Relaxed structures: KAg3Se2

One point defect at a time was put into KAg3Se2: Se vacancy (site 2 of 2); Ag vacancy (next to 7 Ag and 3 Se); Ag vacancy (next to 6 Ag and 3 Se). The perfect cell has 36 atoms. Its lattice was held, and the atoms relaxed.

KAg3Se2 (C2/m), relaxed in PBE (VASP):
{"group": "C2/m", "cell": {"a": 16.701, "b": 4.421, "c": 8.951, "beta": 115.29}, "sites": [["Ag", "4i", 0.0565, 0, 0.4007], ["Ag", "4i", 0.0931, 0.5, 0.6454], ["Ag", "4i", 0.1868, 0.5, 0.4316], ["K", "4i", 0.1363, 0, 0.0507], ["Se", "4i", 0.0143, 0.5, 0.2092], ["Se", "4i", 0.2017, 0, 0.7047]]}

A neutral Se vacancy (site 2 of 2) in KAg3Se2 (C2/m), 36-atom cell, relaxed in PBE (VASP):
35
Lattice="-3.8184 0 8.0959 -8.3505 -6.6315 0.0053 8.3505 -6.6315 -0.0053" pbc="T T T"
K -6.335 -6.727 0.381
K 2.015 -4.326 0.376
K 2.01 -8.842 0.485
Se -0.467 -10.996 1.732
Se -0.467 -6.688 1.732
Se -0.657 -2.21 1.741
Se 3.894 -6.523 2.127
Se -4.457 -4.53 2.133
Se -4.525 -8.842 2.536
Ag -3.162 -2.21 2.692
Ag -2.837 -11.037 2.898
Ag -2.837 -6.647 2.898
Ag -0.138 -8.842 3.321
Ag -9.005 -6.579 3.255
Ag -0.654 -4.474 3.25
Ag -7.024 -8.842 3.525
Ag 1.699 -6.419 3.557
Ag -6.651 -4.634 3.562
Ag -5.191 -10.699 4.72
Ag -5.191 -6.985 4.72
Ag 4.744 -6.671 4.664
Ag -3.606 -4.381 4.669
Ag -2.721 -8.842 4.95
Ag 2.102 -8.842 5.063
Ag -1.248 -2.21 5.067
Ag -0.515 -10.822 5.245
Ag -0.515 -6.862 5.245
Se -7.673 -6.664 5.677
Se 0.677 -4.388 5.672
Se -2.994 -11.159 6.238
Se -2.994 -6.525 6.238
Se -3.705 -2.21 6.219
K 2.485 -6.465 7.785
K -5.866 -4.587 7.791
K -5.951 -8.842 7.861

A neutral Ag vacancy (next to 7 Ag and 3 Se) in KAg3Se2 (C2/m), 36-atom cell, relaxed in PBE (VASP):
35
Lattice="-3.8184 0 8.0959 -8.3505 -6.6315 0.0053 8.3505 -6.6315 -0.0053" pbc="T T T"
K 2.026 -8.842 0.273
K 2.044 -4.515 0.447
K -6.307 -6.538 0.452
Se -0.595 -11.104 1.714
Se -0.595 -6.58 1.714
Se -0.534 -2.21 1.839
Se -4.467 -8.842 2.239
Se 3.767 -6.669 2.476
Se -4.583 -4.383 2.482
Ag -2.931 -11.032 2.852
Ag -2.931 -6.652 2.852
Ag -2.937 -2.21 2.86
Ag -8.744 -6.572 3.288
Ag -0.394 -4.481 3.283
Ag 1.276 -10.467 3.437
Ag 1.276 -7.217 3.437
Ag -6.703 -8.842 3.623
Ag -5.403 -6.231 4.41
Ag 2.948 -4.821 4.404
Ag -3.633 -8.842 4.758
Ag 3.198 -8.842 4.803
Ag 5.312 -6.656 4.865
Ag -3.038 -4.396 4.87
Ag -0.905 -11.056 5.226
Ag -0.905 -6.628 5.226
Ag -0.787 -2.21 5.217
Se 0.672 -8.842 5.648
Se -7.624 -6.629 5.759
Se 0.726 -4.424 5.754
Se -3.299 -11.009 6.271
Se -3.299 -6.675 6.271
Se -3.125 -2.21 6.461
K 2.474 -6.653 7.748
K -5.898 -8.842 7.763
K -5.877 -4.399 7.753

A neutral Ag vacancy (next to 6 Ag and 3 Se) in KAg3Se2 (C2/m), 36-atom cell, relaxed in PBE (VASP):
35
Lattice="-3.8184 0 8.0959 -8.3505 -6.6315 0.0053 8.3505 -6.6315 -0.0053" pbc="T T T"
K 2.033 -8.765 0.379
K -6.259 -6.631 0.444
K 2.033 -4.498 0.379
Se -0.57 -11.054 1.731
Se -0.589 -6.631 1.723
Se -0.57 -2.208 1.731
Se -4.489 -8.872 2.328
Se -4.489 -4.391 2.328
Se 3.723 -6.631 2.484
Ag -2.981 -11.116 2.771
Ag -2.981 -2.147 2.771
Ag -2.976 -6.631 2.904
Ag -0.59 -8.807 3.228
Ag -8.928 -6.631 3.231
Ag -0.59 -4.456 3.228
Ag -6.815 -8.86 3.561
Ag -6.815 -4.403 3.561
Ag 1.291 -6.631 3.861
Ag 3.106 -8.837 4.64
Ag 3.106 -4.426 4.64
Ag -3.214 -8.901 4.781
Ag -3.214 -4.362 4.781
Ag -5.286 -6.631 4.887
Ag 5.159 -6.631 4.858
Ag -0.882 -11.009 5.182
Ag -0.882 -2.254 5.182
Se 0.694 -8.829 5.618
Se 0.694 -4.434 5.618
Se -7.727 -6.631 5.69
Se -3.009 -6.631 6.109
Se -3.204 -11.056 6.402
Se -3.204 -2.207 6.402
K -5.909 -8.845 7.698
K 2.42 -6.631 7.67
K -5.909 -4.418 7.698
